SrFe2F6 (P-31m)

SrFe2F6 was modelled from SrNi2F6 (P-31m) by replacing Ni by Fe.

How was it computed?
Our DFT code relaxed the cell in r2SCAN, with our DFT code's soft PAW datasets, plane waves to 500 eV, Gaussian smearing of 0.1 eV. A copy was also relaxed with PBEsol (our DFT code).

Computing times, on virtual CPUs of a shared AMD EPYC server
Method | k-points | One run
r2SCAN (our DFT code) | 7×7×6 | 67 s on 1 CPU
PBEsol (our DFT code) | 7×7×6 | 37 s on 1 CPU
r2SCAN+rVV10 (our DFT code) | 7×7×6 | 38 s on 1 CPU
PBEsol+DMFT (w2dynamics) | 8×8×8 | not given
One run is the wall time to compute the 9-atom cell from scratch, at fixed geometry with those k-points, plus any analysis of its bands, orbitals and charges, which differs between methods. DMFT's k-points and times are for primitive cells, which can have fewer atoms, and one run covers its bands and all the iterations of its loop.

r2SCAN often misses the gap of magnetic compounds like this one. Bulk SrFe2F6 was computed with parallel spins. At its relaxed geometry under PBEsol, the lower of two antiparallel starts ends within 15 meV per magnetic atom, so the true order is left open.

Where are the atoms?
The crystal is trigonal (P-31m). Its primitive cell in JSON:
{"lattice_angstrom": [[5.283, 0.0, 0.0], [-2.6415, 4.5752, 0.0], [0.0, 0.0, 5.4176]], "species": ["F", "F", "F", "F", "F", "F", "Fe", "Fe", "Sr"], "fractional": [[0.3517, 0.0, 0.2862], [0.6483, 0.0, 0.7138], [0.0, 0.3517, 0.2862], [0.0, 0.6483, 0.7138], [0.6483, 0.6483, 0.2862], [0.3517, 0.3517, 0.7138], [0.3333, 0.6667, 0.5], [0.6667, 0.3333, 0.5], [0.0, 0.0, 0.0]]}

What does the calculation predict?
Formation energy (eV/atom): r2SCAN gives −2.903, PBEsol gives −2.512
Spin moment per atom (μB): r2SCAN gives 0.89, PBEsol gives 0.89
Volume per atom (Å³): r2SCAN gives 14.55, PBEsol gives 14.24

It has no band gap in r2SCAN, and the states at the Fermi level are mainly Fe d. The hybrid HSE06 in our DFT code has no result, as its electronic state failed the program's own checks. The hybrid HSE06 in the program VASP has no result, as it failed a test of convergence. Dynamical mean-field theory (PBEsol+DMFT in w2dynamics; U = 7.2 eV and J = 0.82 eV on Fe d; a static U of 12 eV on F p) describes the paramagnet at 600 K. Such results depend on U and J, and a gap is typically 0.6 eV off. The paramagnet is an insulator, whose states are 97% Fe d just below the gap and 95% just above. It has a gap of about 4.9 eV and unscreened d moments of up to 3.9 μB.

What is known of its stability?
At 0 K, r2SCAN finds it unstable, with imaginary vibration at the zone centre (down to 939i cm⁻¹).